Relaxed structures: ScGaN2

Biaxial strain was applied to ScGaN2 in the (0001) plane. Positive strain is tensile. The atoms and the rest of the lattice relaxed, so that the only stress is the imposed one.

ScGaN2 (P3m1), -2% biaxial strain in the (0001) plane, relaxed in PBEsol (Quantum ESPRESSO):
{"group": "P3m1", "cell": {"a": 3.291, "c": 5.342}, "sites": [["Ga", "1b", "1/3", "2/3", 0.5009], ["N", "1a", 0, 0, 0.3912], ["N", "1b", "1/3", "2/3", 0.865], ["Sc", "1a", 0, 0, 0.9929]]}

ScGaN2 (P3m1), -2% biaxial strain in the (0001) plane, relaxed in r2SCAN (VASP):
{"group": "P3m1", "cell": {"a": 3.305, "c": 5.378}, "sites": [["Ga", "1b", "1/3", "2/3", 0.5015], ["N", "1a", 0, 0, 0.3921], ["N", "1b", "1/3", "2/3", 0.8633], ["Sc", "1a", 0, 0, 0.9931]]}

ScGaN2 (P3m1), -1% biaxial strain in the (0001) plane, relaxed in PBEsol (Quantum ESPRESSO):
{"group": "P3m1", "cell": {"a": 3.325, "c": 5.284}, "sites": [["Ga", "1b", "1/3", "2/3", 0.4996], ["N", "1a", 0, 0, 0.3928], ["N", "1b", "1/3", "2/3", 0.8677], ["Sc", "1a", 0, 0, 0.9899]]}

ScGaN2 (P3m1), -1% biaxial strain in the (0001) plane, relaxed in r2SCAN (VASP):
{"group": "P3m1", "cell": {"a": 3.339, "c": 5.327}, "sites": [["Ga", "1b", "1/3", "2/3", 0.5006], ["N", "1a", 0, 0, 0.3934], ["N", "1b", "1/3", "2/3", 0.8657], ["Sc", "1a", 0, 0, 0.9904]]}

ScGaN2 (P3m1), +1% biaxial strain in the (0001) plane, relaxed in PBEsol (Quantum ESPRESSO):
{"group": "P3m1", "cell": {"a": 3.392, "c": 5.154}, "sites": [["Ga", "1b", "1/3", "2/3", 0.4963], ["N", "1a", 0, 0, 0.3969], ["N", "1b", "1/3", "2/3", 0.874], ["Sc", "1a", 0, 0, 0.9828]]}

ScGaN2 (P3m1), +1% biaxial strain in the (0001) plane, relaxed in r2SCAN (VASP):
{"group": "P3m1", "cell": {"a": 3.407, "c": 5.203}, "sites": [["Ga", "1b", "1/3", "2/3", 0.4974], ["N", "1a", 0, 0, 0.3972], ["N", "1b", "1/3", "2/3", 0.8716], ["Sc", "1a", 0, 0, 0.9838]]}

ScGaN2 (P3m1), +2% biaxial strain in the (0001) plane, relaxed in PBEsol (Quantum ESPRESSO):
{"group": "P3m1", "cell": {"a": 3.425, "c": 5.076}, "sites": [["Ga", "1b", "1/3", "2/3", 0.494], ["N", "1a", 0, 0, 0.3997], ["N", "1b", "1/3", "2/3", 0.8777], ["Sc", "1a", 0, 0, 0.9785]]}

ScGaN2 (P3m1), +2% biaxial strain in the (0001) plane, relaxed in PBE (GPAW):
{"group": "P3m1", "cell": {"a": 3.472, "c": 5.172}, "sites": [["Ga", "1b", "1/3", "2/3", 0.4948], ["N", "1a", 0, 0, 0.3954], ["N", "1b", "1/3", "2/3", 0.8806], ["Sc", "1a", 0, 0, 0.9792]]}

ScGaN2 (P3m1), +2% biaxial strain in the (0001) plane, relaxed in r2SCAN (VASP):
{"group": "P3m1", "cell": {"a": 3.44, "c": 5.136}, "sites": [["Ga", "1b", "1/3", "2/3", 0.4958], ["N", "1a", 0, 0, 0.3994], ["N", "1b", "1/3", "2/3", 0.8748], ["Sc", "1a", 0, 0, 0.98]]}

ScGaN2 (P3m1), +2% biaxial strain in the (0001) plane, other dimensions held, relaxed in PBEsol (Quantum ESPRESSO):
{"group": "P3m1", "cell": {"a": 3.425, "c": 5.223}, "sites": [["Ga", "1b", "1/3", "2/3", 0.4979], ["N", "1a", 0, 0, 0.3954], ["N", "1b", "1/3", "2/3", 0.8734], ["Sc", "1a", 0, 0, 0.9832]]}

ScGaN2 (P3m1), +2% biaxial strain in the (0001) plane, other dimensions held, relaxed in r2SCAN (VASP):
{"group": "P3m1", "cell": {"a": 3.44, "c": 5.266}, "sites": [["Ga", "1b", "1/3", "2/3", 0.4989], ["N", "1a", 0, 0, 0.396], ["N", "1b", "1/3", "2/3", 0.8712], ["Sc", "1a", 0, 0, 0.9839]]}
